Mg3CdTeS3 (R3m)

This crystal was built from Mg3CdTe4 (P-43m) by replacing 75% of the Te by S in an ordered pattern.

Method
We optimised the atoms and lattice with plane-wave r2SCAN in our DFT code, keeping the symmetry. We then ran the hybrid HSE06 (our DFT code) on the result. For comparison we relaxed it with PBEsol (our DFT code).

Computing times, on virtual CPUs of a shared AMD EPYC server
Method | k-points | One run
r2SCAN (our DFT code) | 4×4×4 | 26 s on 1 CPU
PBEsol (our DFT code) | 4×4×4 | 15 s on 1 CPU
rSCAN (GPAW) | 4×4×4 | not given
N12-SX (VASP) | 2×2×2 | not given
HSE06 (our DFT code) | 2×2×2 | 20 s on 1 CPU
One run is the wall time to compute the 8-atom cell from scratch, at fixed geometry with those k-points, plus any analysis of its bands, orbitals and charges, which differs between methods.

Spin-orbit coupling is left out of the properties listed below, though the crystal holds Te. The formation energy's elemental references include the S8 molecule.

Structure
data_Mg3CdTeS3
_symmetry_space_group_name_H-M 'R3m'
_symmetry_Int_Tables_number 160
_cell_length_a 8.369
_cell_length_b 8.369
_cell_length_c 10.183
_cell_angle_alpha 90
_cell_angle_beta 90
_cell_angle_gamma 120
loop_
_atom_site_label
_atom_site_fract_x
_atom_site_fract_y
_atom_site_fract_z
Mg1 0.5117 0.0233 0.0046
Cd1 0 0 0.9872
S1 0.0081 0.5041 0.2476
Te1 0 0 0.2563

Mg has 3 S at 2.48 and 1 Te at 2.72 Å; Cd has 3 S at 2.58 and 1 Te at 2.74 Å.

Stability
At 0 K, r2SCAN finds no imaginary vibration at the zone centre. Its r2SCAN energy of mixing from Mg3CdTe4 and Mg3CdS4 in the P-43m structure is +42 meV/atom.

Properties
Property | r2SCAN | HSE06 | PBEsol
Band gap (eV) | 2.10 | 2.50 | 1.55
Formation energy (eV/atom) | −1.283 | n/a | −1.061
Volume per atom (Å³) | 25.74 | n/a | 25.39
Mean static permittivity | 7.4 | n/a | 7.9
Bulk modulus (GPa) | n/a | n/a | 52
Harmonic-mean electron mass (m_e) | 0.271 | n/a | 0.232

In r2SCAN the gap is indirect; the valence edge is mainly Te p and S p.